Relaxed structures: ZrTaAlC

One point defect at a time was put into ZrTaAlC: Al vacancy; Zr vacancy; Al interstitial. The perfect cell has 32 atoms. Its lattice was held, and the atoms relaxed.

ZrTaAlC (P-3m1), relaxed in PBE (VASP):
{"group": "P-3m1", "cell": {"a": 3.21, "c": 14.235}, "sites": [["Al", "2d", "1/3", "2/3", 0.2593], ["C", "1a", 0, 0, 0], ["C", "1b", 0, 0, 0.5], ["Ta", "2d", "1/3", "2/3", 0.5844], ["Zr", "2d", "1/3", "2/3", 0.9086]]}

A neutral Al vacancy in ZrTaAlC (P-3m1), 32-atom cell, relaxed in PBE (VASP):
{"group": "P3m1", "cell": {"a": 6.419, "c": 14.235}, "sites": [["Al", "1c", "2/3", "1/3", 0.2602], ["Al", "3d", 0.0013, 0.5006, 0.7398], ["Al", "3d", 0.1663, 0.3327, 0.2593], ["C", "1b", "1/3", "2/3", 0.5063], ["C", "1b", "1/3", "2/3", 0.9974], ["C", "3d", 0.3333, 0.1667, 0.998], ["C", "3d", 0.3356, 0.1678, 0.501], ["Ta", "1a", 0, 0, 0.4172], ["Ta", "1c", "2/3", "1/3", 0.5862], ["Ta", "3d", 0.0011, 0.5006, 0.4174], ["Ta", "3d", 0.1634, 0.3268, 0.5856], ["Zr", "1a", 0, 0, 0.0897], ["Zr", "1c", "2/3", "1/3", 0.9068], ["Zr", "3d", 0.1674, 0.3348, 0.907], ["Zr", "3d", 0.5002, 0.0003, 0.0904]]}

A neutral Zr vacancy in ZrTaAlC (P-3m1), 32-atom cell, relaxed in PBE (VASP):
{"group": "P3m1", "cell": {"a": 6.419, "c": 14.235}, "sites": [["Al", "1b", "1/3", "2/3", 0.2571], ["Al", "1c", "2/3", "1/3", 0.7405], ["Al", "3d", 0.1752, 0.3503, 0.7424], ["Al", "3d", 0.3234, 0.1617, 0.2589], ["C", "1a", 0, 0, 0.4998], ["C", "1a", 0, 0, 0.9972], ["C", "3d", 0.5007, 0.0014, 0.4995], ["C", "3d", 0.5068, 0.0137, 0.0041], ["Ta", "1b", "1/3", "2/3", 0.5822], ["Ta", "1c", "2/3", "1/3", 0.4146], ["Ta", "3d", 0.1664, 0.3328, 0.4156], ["Ta", "3d", 0.3333, 0.1666, 0.584], ["Zr", "1c", "2/3", "1/3", 0.0954], ["Zr", "3d", 0.1691, 0.3382, 0.0873], ["Zr", "3d", 0.3374, 0.1687, 0.9098]]}

A neutral Al interstitial in ZrTaAlC (P-3m1), 32-atom cell, relaxed in PBE (VASP):
{"group": "P3", "cell": {"a": 6.419, "c": 14.235}, "sites": [["Al", "1a", 0, 0, 0.7348], ["Al", "1b", "1/3", "2/3", 0.7362], ["Al", "1c", "2/3", "1/3", 0.2551], ["Al", "3d", 0.1659, 0.8319, 0.2549], ["Al", "3d", 0.4355, 0.3388, 0.7365], ["C", "1b", "1/3", "2/3", 0.4936], ["C", "1b", "1/3", "2/3", 0.9959], ["C", "3d", 0.3297, 0.1672, 0.4933], ["C", "3d", 0.3315, 0.1682, 0.9973], ["Ta", "1a", 0, 0, 0.4102], ["Ta", "1c", "2/3", "1/3", 0.5726], ["Ta", "3d", 0.0013, 0.5, 0.41], ["Ta", "3d", 0.1635, 0.3338, 0.5811], ["Zr", "1a", 0, 0, 0.0876], ["Zr", "1c", "2/3", "1/3", 0.9101], ["Zr", "3d", 0.0018, 0.5003, 0.0882], ["Zr", "3d", 0.1603, 0.3331, 0.9014]]}
